Relaxed structures: C6H6N2O2

Hydrostatic pressure was applied to C6H6N2O2. The atoms and the lattice relaxed at each pressure.

C6H6N2O2 (Pna21), relaxed in HSE06+D3 (VASP) (doubtful: two programs disagree under rVV10):
{"group": "Pna2_1", "cell": {"a": 13.282, "b": 11.697, "c": 3.79}, "sites": [["C", "4a", 0.0164, 0.7475, 0.9285], ["C", "4a", 0.1071, 0.6945, 0.7613], ["C", "4a", 0.1098, 0.5762, 0.7308], ["C", "4a", 0.189, 0.7554, 0.6302], ["C", "4a", 0.1901, 0.5229, 0.5737], ["C", "4a", 0.231, 0.1991, 0.9781], ["H", "4a", 0.0461, 0.1048, 0.5933], ["H", "4a", 0.0482, 0.5245, 0.826], ["H", "4a", 0.0754, 0.912, 0.9248], ["H", "4a", 0.1658, 0.2413, 0.8666], ["H", "4a", 0.1917, 0.8479, 0.6391], ["H", "4a", 0.1936, 0.4318, 0.5344], ["N", "4a", 0.0163, 0.8599, 0.9807], ["N", "4a", 0.2317, 0.0841, 0.9474], ["O", "4a", 0.0551, 0.3146, 0.5138], ["O", "4a", 0.1582, 0.0319, 0.7875]]}

C6H6N2O2 (Pna21), relaxed in rVV10 (our DFT code) (doubtful: two programs disagree under rVV10):
{"group": "Pna2_1", "cell": {"a": 13.438, "b": 11.797, "c": 3.685}, "sites": [["C", "4a", 0.0158, 0.7455, 0.9302], ["C", "4a", 0.1065, 0.6921, 0.7635], ["C", "4a", 0.109, 0.5738, 0.7308], ["C", "4a", 0.1892, 0.7528, 0.6342], ["C", "4a", 0.1893, 0.52, 0.5719], ["C", "4a", 0.2305, 0.1969, 0.9806], ["H", "4a", 0.047, 0.5223, 0.8245], ["H", "4a", 0.0471, 0.1054, 0.5925], ["H", "4a", 0.0748, 0.9103, 0.9221], ["H", "4a", 0.165, 0.2391, 0.8692], ["H", "4a", 0.1921, 0.8452, 0.6462], ["H", "4a", 0.1925, 0.4291, 0.5296], ["N", "4a", 0.0154, 0.8587, 0.9781], ["N", "4a", 0.2317, 0.0814, 0.9451], ["O", "4a", 0.0562, 0.316, 0.5198], ["O", "4a", 0.1579, 0.029, 0.7778]]}

C6H6N2O2 (Pna21), relaxed in r2SCAN+D3(BJ) (our DFT code) (doubtful: two programs disagree under rVV10):
{"group": "Pna2_1", "cell": {"a": 13.414, "b": 11.731, "c": 3.672}, "sites": [["C", "4a", 0.0163, 0.7449, 0.9289], ["C", "4a", 0.1069, 0.6921, 0.7623], ["C", "4a", 0.1097, 0.5739, 0.73], ["C", "4a", 0.189, 0.7531, 0.6336], ["C", "4a", 0.19, 0.5206, 0.5724], ["C", "4a", 0.2309, 0.1973, 0.9814], ["H", "4a", 0.0461, 0.1066, 0.5909], ["H", "4a", 0.0482, 0.5223, 0.8239], ["H", "4a", 0.0748, 0.9093, 0.9206], ["H", "4a", 0.1655, 0.2392, 0.8713], ["H", "4a", 0.1916, 0.8453, 0.6451], ["H", "4a", 0.1939, 0.4298, 0.5308], ["N", "4a", 0.0158, 0.8579, 0.9764], ["N", "4a", 0.2316, 0.0821, 0.9466], ["O", "4a", 0.0546, 0.3165, 0.5178], ["O", "4a", 0.1584, 0.0305, 0.784]]}

C6H6N2O2 (Pna21), relaxed in r2SCAN+D3(BJ)-ATM (our DFT code):
{"group": "Pna2_1", "cell": {"a": 13.411, "b": 11.757, "c": 3.699}, "sites": [["C", "4a", 0.0166, 0.7447, 0.9289], ["C", "4a", 0.1071, 0.6921, 0.7621], ["C", "4a", 0.11, 0.5742, 0.7299], ["C", "4a", 0.189, 0.753, 0.633], ["C", "4a", 0.1902, 0.5211, 0.5727], ["C", "4a", 0.231, 0.1976, 0.9809], ["H", "4a", 0.0458, 0.1072, 0.591], ["H", "4a", 0.0486, 0.5227, 0.824], ["H", "4a", 0.0748, 0.9087, 0.9199], ["H", "4a", 0.1657, 0.2395, 0.8708], ["H", "4a", 0.1915, 0.8451, 0.6442], ["H", "4a", 0.1943, 0.4305, 0.5317], ["N", "4a", 0.016, 0.8574, 0.9761], ["N", "4a", 0.2314, 0.0825, 0.9469], ["O", "4a", 0.0542, 0.3167, 0.5182], ["O", "4a", 0.1582, 0.0311, 0.7858]]}

C6H6N2O2 (Pna21), at 2 GPa, relaxed in HSE06+D3 (VASP):
{"group": "Pna2_1", "cell": {"a": 13.488, "b": 11.349, "c": 3.484}, "sites": [["C", "4a", 0.0126, 0.7459, 0.9117], ["C", "4a", 0.1051, 0.6921, 0.7552], ["C", "4a", 0.1111, 0.5703, 0.738], ["C", "4a", 0.1856, 0.7566, 0.6225], ["C", "4a", 0.1935, 0.5172, 0.5871], ["C", "4a", 0.2323, 0.2004, 0.9788], ["H", "4a", 0.0505, 0.1029, 0.5914], ["H", "4a", 0.0511, 0.5152, 0.8369], ["H", "4a", 0.0726, 0.9135, 0.9421], ["H", "4a", 0.1676, 0.245, 0.8655], ["H", "4a", 0.1852, 0.852, 0.6249], ["H", "4a", 0.2001, 0.4233, 0.5534], ["N", "4a", 0.0124, 0.8608, 0.9793], ["N", "4a", 0.23, 0.0819, 0.957], ["O", "4a", 0.0598, 0.3184, 0.4753], ["O", "4a", 0.1549, 0.0294, 0.7972]]}

C6H6N2O2 (Pna21), at 2 GPa, relaxed in rVV10 (our DFT code):
{"group": "Pna2_1", "cell": {"a": 13.583, "b": 11.479, "c": 3.432}, "sites": [["C", "4a", 0.0122, 0.745, 0.9138], ["C", "4a", 0.1045, 0.6908, 0.7573], ["C", "4a", 0.1097, 0.5693, 0.7371], ["C", "4a", 0.1862, 0.7546, 0.6271], ["C", "4a", 0.1919, 0.5154, 0.5846], ["C", "4a", 0.2315, 0.1985, 0.9822], ["H", "4a", 0.0489, 0.5151, 0.834], ["H", "4a", 0.051, 0.103, 0.5917], ["H", "4a", 0.0725, 0.9125, 0.9397], ["H", "4a", 0.1662, 0.2424, 0.8697], ["H", "4a", 0.1866, 0.8496, 0.6322], ["H", "4a", 0.1978, 0.422, 0.5476], ["N", "4a", 0.0119, 0.8604, 0.9764], ["N", "4a", 0.2304, 0.0798, 0.9543], ["O", "4a", 0.0609, 0.3183, 0.4828], ["O", "4a", 0.1555, 0.0267, 0.7857]]}

C6H6N2O2 (Pna21), at 2 GPa, relaxed in r2SCAN+D3(BJ) (our DFT code):
{"group": "Pna2_1", "cell": {"a": 13.576, "b": 11.366, "c": 3.409}, "sites": [["C", "4a", 0.0123, 0.7437, 0.9088], ["C", "4a", 0.1048, 0.6904, 0.754], ["C", "4a", 0.1111, 0.5684, 0.7379], ["C", "4a", 0.1853, 0.7553, 0.6227], ["C", "4a", 0.1937, 0.5154, 0.5889], ["C", "4a", 0.2321, 0.1997, 0.9815], ["H", "4a", 0.0507, 0.1048, 0.591], ["H", "4a", 0.0513, 0.5134, 0.8365], ["H", "4a", 0.072, 0.9113, 0.9421], ["H", "4a", 0.1673, 0.2439, 0.8695], ["H", "4a", 0.1846, 0.8506, 0.6246], ["H", "4a", 0.2011, 0.4217, 0.5548], ["N", "4a", 0.0117, 0.8593, 0.9745], ["N", "4a", 0.2296, 0.0807, 0.9584], ["O", "4a", 0.0598, 0.32, 0.4732], ["O", "4a", 0.1547, 0.0287, 0.7977]]}

C6H6N2O2 (Pna21), at 2 GPa, relaxed in r2SCAN+D3(BJ)-ATM (our DFT code):
{"group": "Pna2_1", "cell": {"a": 13.571, "b": 11.395, "c": 3.423}, "sites": [["C", "4a", 0.0124, 0.7441, 0.9104], ["C", "4a", 0.1047, 0.6909, 0.7544], ["C", "4a", 0.1108, 0.5692, 0.7371], ["C", "4a", 0.1854, 0.7554, 0.6232], ["C", "4a", 0.1932, 0.5161, 0.5877], ["C", "4a", 0.2323, 0.1997, 0.9812], ["H", "4a", 0.0504, 0.1046, 0.5912], ["H", "4a", 0.0509, 0.5146, 0.8353], ["H", "4a", 0.0721, 0.9114, 0.9407], ["H", "4a", 0.1675, 0.2436, 0.869], ["H", "4a", 0.1849, 0.8504, 0.6259], ["H", "4a", 0.2003, 0.4226, 0.5534], ["N", "4a", 0.0119, 0.8595, 0.9747], ["N", "4a", 0.23, 0.0809, 0.9576], ["O", "4a", 0.0596, 0.3195, 0.4769], ["O", "4a", 0.1552, 0.0289, 0.7972]]}

C6H6N2O2 (Pna21), at 4 GPa, relaxed in HSE06+D3 (VASP):
{"group": "Pna2_1", "cell": {"a": 13.564, "b": 11.097, "c": 3.331}, "sites": [["C", "4a", 0.0089, 0.7458, 0.8943], ["C", "4a", 0.1023, 0.6913, 0.748], ["C", "4a", 0.1103, 0.5668, 0.7444], ["C", "4a", 0.1821, 0.7582, 0.6115], ["C", "4a", 0.1942, 0.5136, 0.6006], ["C", "4a", 0.2344, 0.2017, 0.9769], ["H", "4a", 0.0514, 0.5097, 0.8481], ["H", "4a", 0.054, 0.1011, 0.5935], ["H", "4a", 0.0705, 0.9144, 0.9642], ["H", "4a", 0.1699, 0.2473, 0.8621], ["H", "4a", 0.1797, 0.8557, 0.6064], ["H", "4a", 0.2029, 0.4178, 0.5736], ["N", "4a", 0.0092, 0.8621, 0.9809], ["N", "4a", 0.2302, 0.0807, 0.9666], ["O", "4a", 0.0648, 0.3192, 0.4325], ["O", "4a", 0.1538, 0.0275, 0.8125]]}

C6H6N2O2 (Pna21), at 4 GPa, relaxed in r2SCAN+D3(BJ) (our DFT code):
{"group": "Pna2_1", "cell": {"a": 13.624, "b": 11.1, "c": 3.279}, "sites": [["C", "4a", 0.0087, 0.7434, 0.8888], ["C", "4a", 0.1024, 0.6894, 0.7459], ["C", "4a", 0.111, 0.5649, 0.7464], ["C", "4a", 0.1819, 0.757, 0.6093], ["C", "4a", 0.1952, 0.5117, 0.6064], ["C", "4a", 0.2341, 0.2013, 0.9776], ["H", "4a", 0.0524, 0.5076, 0.8517], ["H", "4a", 0.0542, 0.1032, 0.5923], ["H", "4a", 0.0701, 0.912, 0.9664], ["H", "4a", 0.1696, 0.2466, 0.8621], ["H", "4a", 0.179, 0.8544, 0.6018], ["H", "4a", 0.205, 0.416, 0.5813], ["N", "4a", 0.0087, 0.8603, 0.9764], ["N", "4a", 0.2294, 0.0795, 0.97], ["O", "4a", 0.0647, 0.3214, 0.4245], ["O", "4a", 0.1529, 0.0269, 0.8155]]}

C6H6N2O2 (Pna21), at 4 GPa, relaxed in rVV10 (VASP):
{"group": "Pna2_1", "cell": {"a": 13.72, "b": 11.096, "c": 3.287}, "sites": [["C", "4a", 0.0071, 0.7436, 0.879], ["C", "4a", 0.1011, 0.689, 0.7426], ["C", "4a", 0.1103, 0.5636, 0.7489], ["C", "4a", 0.1804, 0.7572, 0.6043], ["C", "4a", 0.1951, 0.5103, 0.6137], ["C", "4a", 0.2351, 0.2015, 0.9759], ["H", "4a", 0.052, 0.5057, 0.8552], ["H", "4a", 0.0559, 0.1026, 0.594], ["H", "4a", 0.0691, 0.9121, 0.9797], ["H", "4a", 0.1709, 0.2476, 0.8602], ["H", "4a", 0.177, 0.8553, 0.5942], ["H", "4a", 0.2052, 0.4139, 0.5927], ["N", "4a", 0.0074, 0.8604, 0.9803], ["N", "4a", 0.2296, 0.0788, 0.9752], ["O", "4a", 0.068, 0.3213, 0.3978], ["O", "4a", 0.1519, 0.0253, 0.8223]]}
